Relaxed structures: CaY2Rh9

One point defect at a time was put into CaY2Rh9: Rh vacancy (site 1 of 3); C interstitial. The perfect cell has 36 atoms. Its lattice was held, and the atoms relaxed.

CaY2Rh9 (C2/m), relaxed in r2SCAN:
{"group": "C2/m", "cell": {"a": 9.079, "b": 5.242, "c": 9.164, "beta": 109.28}, "sites": [["Ca", "2a", 0, 0, 0], ["Rh", "2d", 0, 0.5, 0.5], ["Rh", "4i", 0.082, 0.5, 0.247], ["Rh", "4i", 0.1674, 0.5, 0.0021], ["Rh", "8j", 0.1674, 0.2506, 0.753], ["Y", "4i", 0.1378, 0, 0.4133]]}

CaY2Rh9 (C2/m), relaxed in PBEsol:
{"group": "C2/m", "cell": {"a": 9.022, "b": 5.209, "c": 9.101, "beta": 109.29}, "sites": [["Ca", "2a", 0, 0, 0], ["Rh", "2d", 0, 0.5, 0.5], ["Rh", "4i", 0.0823, 0.5, 0.2473], ["Rh", "4i", 0.1674, 0.5, 0.0015], ["Rh", "8j", 0.1674, 0.2503, 0.7525], ["Y", "4i", 0.1381, 0, 0.4142]]}

CaY2Rh9 (C2/m), relaxed in r2SCAN+D3(BJ)-ATM:
{"group": "C2/m", "cell": {"a": 9.055, "b": 5.228, "c": 9.14, "beta": 109.28}, "sites": [["Ca", "2a", 0, 0, 0], ["Rh", "2d", 0, 0.5, 0.5], ["Rh", "4i", 0.0818, 0.5, 0.2468], ["Rh", "4i", 0.1676, 0.5, 0.0023], ["Rh", "8j", 0.1675, 0.2507, 0.753], ["Y", "4i", 0.1379, 0, 0.4136]]}

A neutral Rh vacancy (site 1 of 3) in CaY2Rh9 (C2/m), 36-atom cell, relaxed in r2SCAN:
{"group": "C2/m", "cell": {"a": 9.079, "b": 15.726, "c": 9.164, "beta": 109.28}, "sites": [["Ca", "2a", 0, 0, 0], ["Ca", "4g", 0, 0.3283, 0], ["Rh", "4h", 0, 0.1676, 0.5], ["Rh", "4i", 0.0853, 0.5, 0.2559], ["Rh", "4i", 0.1572, 0.5, 0.0028], ["Rh", "8j", 0.0803, 0.1662, 0.244], ["Rh", "8j", 0.1649, 0.4173, 0.7463], ["Rh", "8j", 0.1684, 0.083, 0.7499], ["Rh", "8j", 0.1685, 0.2498, 0.7576], ["Rh", "8j", 0.1741, 0.1597, 0.0043], ["Y", "4i", 0.1367, 0, 0.4126], ["Y", "8j", 0.1381, 0.3322, 0.4134]]}

A neutral Rh vacancy (site 1 of 3) in CaY2Rh9 (C2/m), 36-atom cell, relaxed in PBEsol:
{"group": "C2/m", "cell": {"a": 9.022, "b": 15.626, "c": 9.101, "beta": 109.29}, "sites": [["Ca", "2a", 0, 0, 0], ["Ca", "4g", 0, 0.3284, 0], ["Rh", "4h", 0, 0.1678, 0.5], ["Rh", "4i", 0.0853, 0.5, 0.2557], ["Rh", "4i", 0.1581, 0.5, 0.0015], ["Rh", "8j", 0.0804, 0.1662, 0.2441], ["Rh", "8j", 0.1645, 0.4173, 0.7454], ["Rh", "8j", 0.1684, 0.083, 0.7494], ["Rh", "8j", 0.1686, 0.2498, 0.7572], ["Rh", "8j", 0.1742, 0.1596, 0.0038], ["Y", "4i", 0.1367, 0, 0.4132], ["Y", "8j", 0.1383, 0.3322, 0.4141]]}

A neutral Rh vacancy (site 1 of 3) in CaY2Rh9 (C2/m), 36-atom cell, relaxed in r2SCAN+D3(BJ)-ATM:
{"group": "C2/m", "cell": {"a": 9.055, "b": 15.684, "c": 9.14, "beta": 109.28}, "sites": [["Ca", "2a", 0, 0, 0], ["Ca", "4g", 0, 0.3278, 0], ["Rh", "4h", 0, 0.1677, 0.5], ["Rh", "4i", 0.0853, 0.5, 0.257], ["Rh", "4i", 0.1565, 0.5, 0.0031], ["Rh", "8j", 0.0798, 0.1662, 0.2435], ["Rh", "8j", 0.1646, 0.4174, 0.7451], ["Rh", "8j", 0.1687, 0.2498, 0.7579], ["Rh", "8j", 0.1688, 0.083, 0.75], ["Rh", "8j", 0.1749, 0.1591, 0.0047], ["Y", "4i", 0.1365, 0, 0.4128], ["Y", "8j", 0.1381, 0.3322, 0.4139]]}

A neutral C interstitial in CaY2Rh9 (C2/m), 36-atom cell, relaxed in r2SCAN:
37
Lattice="0 9.0793 0 7.8629 4.5397 0 -2.621 -1.5132 -8.6497" pbc="T T T"
Ca 0.011 3.061 -8.629
Rh 2.69 4.991 -8.598
Rh 5.209 9.19 -8.64
Rh 2.701 10.38 -8.537
Rh 0.095 7.515 -6.65
Rh -1.242 0.713 -6.565
Rh 2.652 3.001 -6.605
Rh -1.216 5.217 -6.545
Rh 4.021 5.233 -6.48
Rh 5.315 7.5 -6.461
Rh 1.363 5.224 -6.446
Rh 3.981 9.708 -6.412
Rh 1.345 9.77 -6.424
Y 5.319 11.98 -5.384
Y 0.044 3.001 -5.061
Y 2.696 7.516 -5.065
Rh 0.105 6.048 -4.357
Rh 2.619 1.551 -4.344
Rh 5.343 5.689 -4.239
Y 2.69 4.557 -3.607
Y 0.082 9.088 -3.629
Y 5.308 9.143 -3.606
C 5.329 3.824 -3.212
Rh 4.013 2.447 -2.299
Rh 4 6.938 -2.294
Rh 6.645 6.936 -2.251
Rh 6.626 11.526 -2.274
Rh 1.374 2.367 -2.15
Rh 1.383 6.896 -2.16
Rh 0.023 4.66 -2.097
Rh 2.734 9.198 -2.096
Rh 5.313 4.682 -1.558
Rh 2.786 7.459 -0.06
Ca 0.157 9.133 -0.113
Ca 5.296 9.178 -0.052
Rh 2.805 1.684 -0.032
Rh 7.846 7.542 -0.018

A neutral C interstitial in CaY2Rh9 (C2/m), 36-atom cell, relaxed in PBEsol:
37
Lattice="0 9.0219 0 7.8132 4.511 0 -2.6044 -1.5037 -8.59" pbc="T T T"
Ca 0.021 3.042 -8.568
Rh 5.188 9.124 -8.583
Rh 2.675 4.962 -8.537
Rh 2.679 10.3 -8.491
Rh 2.637 2.983 -6.578
Rh 0.095 7.472 -6.599
Rh -1.233 0.709 -6.505
Rh -1.209 5.184 -6.494
Rh 1.356 5.195 -6.396
Rh 3.996 5.202 -6.423
Rh 5.282 7.456 -6.407
Rh 3.954 9.648 -6.375
Rh 1.336 9.713 -6.382
Y 5.283 11.9 -5.349
Y 0.047 2.984 -5.019
Y 2.677 7.473 -5.023
Rh 2.606 1.546 -4.321
Rh 0.101 6.014 -4.326
Rh 5.309 5.654 -4.198
Y 2.675 4.532 -3.589
Y 0.079 9.032 -3.609
Y 5.276 9.089 -3.586
C 5.295 3.79 -3.202
Rh 3.986 2.43 -2.284
Rh 3.976 6.895 -2.273
Rh 6.585 11.451 -2.255
Rh 6.603 6.891 -2.232
Rh 1.363 2.352 -2.145
Rh 0.024 4.626 -2.088
Rh 1.376 6.852 -2.149
Rh 2.715 9.137 -2.086
Rh 5.278 4.656 -1.553
Rh 2.762 7.414 -0.054
Ca 0.146 9.072 -0.109
Ca 5.262 9.115 -0.052
Rh 2.774 1.673 -0.035
Rh 7.806 7.496 -0.01

A neutral C interstitial in CaY2Rh9 (C2/m), 36-atom cell, relaxed in r2SCAN+D3(BJ)-ATM:
37
Lattice="0 9.0554 0 7.8422 4.5277 0 -2.6141 -1.5092 -8.6273" pbc="T T T"
Ca 0.012 3.05 -8.606
Rh 2.681 4.98 -8.576
Rh 5.203 9.175 -8.617
Rh 2.694 10.345 -8.518
Rh 2.646 2.99 -6.593
Rh 0.094 7.493 -6.637
Rh -1.239 0.708 -6.544
Rh -1.213 5.201 -6.52
Rh 4.01 5.216 -6.461
Rh 1.359 5.207 -6.428
Rh 5.302 7.48 -6.45
Rh 1.341 9.743 -6.405
Rh 3.969 9.68 -6.396
Y 5.304 11.946 -5.37
Y 2.689 7.496 -5.051
Y 0.043 2.992 -5.045
Rh 2.614 1.55 -4.333
Rh 0.102 6.033 -4.345
Rh 5.329 5.678 -4.229
Y 2.68 4.548 -3.6
Y 0.084 9.066 -3.622
Y 5.295 9.121 -3.597
C 5.315 3.819 -3.207
Rh 4.002 2.443 -2.294
Rh 3.99 6.922 -2.29
Rh 6.609 11.5 -2.265
Rh 1.38 6.881 -2.161
Rh 6.628 6.919 -2.249
Rh 1.371 2.362 -2.146
Rh 0.023 4.649 -2.085
Rh 2.728 9.175 -2.087
Rh 5.297 4.672 -1.551
Rh 2.77 7.432 -0.061
Ca 0.155 9.11 -0.112
Ca 5.285 9.151 -0.052
Rh 2.798 1.682 -0.031
Rh 7.828 7.516 -0.017
